Computed properties of Ag3AuGa3 (Amm2)

This crystal was built from Ag4Al3 (I4mm) by replacing Al by Ga, then replacing 25% of the Ag by Au in an ordered pattern.

Structure relaxed by r2SCAN in the program VASP. Relaxed separately: PBEsol (VASP) and the machine-learned potential MACE-MPA-0.

Computing times, on virtual CPUs of a shared Intel Xeon server
Method | k-points | One run
r2SCAN (VASP) | 8×8×8 | 3.8 min on 16 CPUs
PBEsol (VASP) | 8×8×8 | 3.6 min on 8 CPUs
MACE-MPA-0 | n/a | under 1 s on 1 CPU
One run is the wall time to compute the 14-atom cell from scratch, at fixed geometry with those k-points, plus any analysis of its bands, orbitals and charges, which differs between methods.

A machine-learned potential finds that this structure, once disturbed, distorts and gains at least 18 meV per atom. The density of states is a broadened average over interpolated bands, and can be 20% or more from the value at the Fermi level itself. The k-mesh alone changes the proportions of a cell here by 3.0%, so axial ratios and single lattice constants are uncertain by about that much.

The crystal is orthorhombic (Amm2). Its primitive cell in POSCAR format:
Ag3AuGa3
1.0
2.8469 -2.8469 0
-2.9373 -2.9373 0
1.4687 1.4687 -14.4357
Ga Au Ag
6 2 6
Direct
0 0.4295 0.8589
0.5 0.9272 0.8543
0.5 0.0692 0.1384
0 0.5694 0.1388
0.5 0.3545 0.709
0 0.8534 0.7069
0 0.0013 0.0026
0 0.2871 0.5741
0.5 0.5002 0.0003
0 0.1397 0.2793
0.5 0.6387 0.2773
0.5 0.7826 0.5652
0.5 0.2119 0.4238
0 0.7117 0.4234

Formation energy (eV/atom): r2SCAN gives 0.027, PBEsol gives −0.030, MACE-MPA-0 gives −0.032
Volume per atom (Å³): r2SCAN gives 17.24, PBEsol gives 16.80, MACE-MPA-0 gives 17.99
Density of states within 0.4 eV of E_F (states/eV per atom): r2SCAN gives 0.33, PBEsol gives 0.35

It has no band gap in r2SCAN.

At 0 K, MACE-MPA-0 finds a vibration that is very soft or unstable. In r2SCAN it is unstable against its elements.